Relaxed structures: HfTa2N

In HfTa2N, every Ta atom was replaced by V or Nb. Each began in the structure of HfTa2N, and the atoms and the lattice relaxed within its symmetry.

HfTa2N (P4/nmm), relaxed in MS1 (VASP):
{"group": "P4/nmm", "origin": 2, "cell": {"a": 3.267, "c": 11.113}, "sites": [["Hf", "2c", 0.25, 0.25, 0.9002], ["N", "2c", 0.25, 0.25, 0.095], ["Ta", "2c", 0.25, 0.25, 0.2866], ["Ta", "2c", 0.25, 0.25, 0.574]]}

HfTa2N (P4/nmm), relaxed in r2SCAN+D3(BJ) (our DFT code):
{"group": "P4/nmm", "origin": 2, "cell": {"a": 3.276, "c": 11.13}, "sites": [["Hf", "2c", 0.25, 0.25, 0.8997], ["N", "2c", 0.25, 0.25, 0.095], ["Ta", "2c", 0.25, 0.25, 0.2861], ["Ta", "2c", 0.25, 0.25, 0.5741]]}

HfTa2N (P4/nmm), relaxed in vdW-DF (SIESTA):
{"group": "P4/nmm", "origin": 2, "cell": {"a": 3.332, "c": 11.298}, "sites": [["Hf", "2c", 0.25, 0.25, 0.8996], ["N", "2c", 0.25, 0.25, 0.0949], ["Ta", "2c", 0.25, 0.25, 0.2865], ["Ta", "2c", 0.25, 0.25, 0.5748]]}

HfV2N (P4/nmm), relaxed in MS1 (VASP):
{"group": "P4/nmm", "origin": 2, "cell": {"a": 3.165, "c": 10.135}, "sites": [["Hf", "2c", 0.25, 0.25, 0.887], ["N", "2c", 0.25, 0.25, 0.1054], ["V", "2c", 0.25, 0.25, 0.3056], ["V", "2c", 0.25, 0.25, 0.5767]]}

HfV2N (P4/nmm), relaxed in r2SCAN+D3(BJ) (our DFT code):
{"group": "P4/nmm", "origin": 2, "cell": {"a": 3.159, "c": 10.076}, "sites": [["Hf", "2c", 0.25, 0.25, 0.8844], ["N", "2c", 0.25, 0.25, 0.1056], ["V", "2c", 0.25, 0.25, 0.3076], ["V", "2c", 0.25, 0.25, 0.5759]]}

HfNb2N (P4/nmm), relaxed in MS1 (VASP):
{"group": "P4/nmm", "origin": 2, "cell": {"a": 3.262, "c": 11.21}, "sites": [["Hf", "2c", 0.25, 0.25, 0.9005], ["N", "2c", 0.25, 0.25, 0.0931], ["Nb", "2c", 0.25, 0.25, 0.2858], ["Nb", "2c", 0.25, 0.25, 0.5741]]}

HfNb2N (P4/nmm), relaxed in r2SCAN+D3(BJ) (our DFT code):
{"group": "P4/nmm", "origin": 2, "cell": {"a": 3.261, "c": 11.196}, "sites": [["Hf", "2c", 0.25, 0.25, 0.8995], ["N", "2c", 0.25, 0.25, 0.0932], ["Nb", "2c", 0.25, 0.25, 0.2865], ["Nb", "2c", 0.25, 0.25, 0.574]]}

HfNb2N (P4/nmm), relaxed in vdW-DF (SIESTA):
{"group": "P4/nmm", "origin": 2, "cell": {"a": 3.307, "c": 11.444}, "sites": [["Hf", "2c", 0.25, 0.25, 0.8992], ["N", "2c", 0.25, 0.25, 0.0919], ["Nb", "2c", 0.25, 0.25, 0.286], ["Nb", "2c", 0.25, 0.25, 0.574]]}

HfV2N (P4/nmm), held on the lattice of HfTa2N, spin-polarized, relaxed in r2SCAN (our DFT code) (doubtful):
{"group": "P4/nmm", "origin": 2, "cell": {"a": 3.29, "c": 11.162}, "sites": [["Hf", "2c", 0.25, 0.25, 0.8907], ["N", "2c", 0.25, 0.25, 0.0959], ["V", "2c", 0.25, 0.25, 0.3005], ["V", "2c", 0.25, 0.25, 0.5715]]}

HfV2N (P4/nmm), held on the lattice of HfTa2N, spin-polarized, relaxed in r2SCAN+D3(BJ) (our DFT code) (doubtful):
{"group": "P4/nmm", "origin": 2, "cell": {"a": 3.276, "c": 11.13}, "sites": [["Hf", "2c", 0.25, 0.25, 0.8902], ["N", "2c", 0.25, 0.25, 0.0964], ["V", "2c", 0.25, 0.25, 0.3011], ["V", "2c", 0.25, 0.25, 0.5716]]}
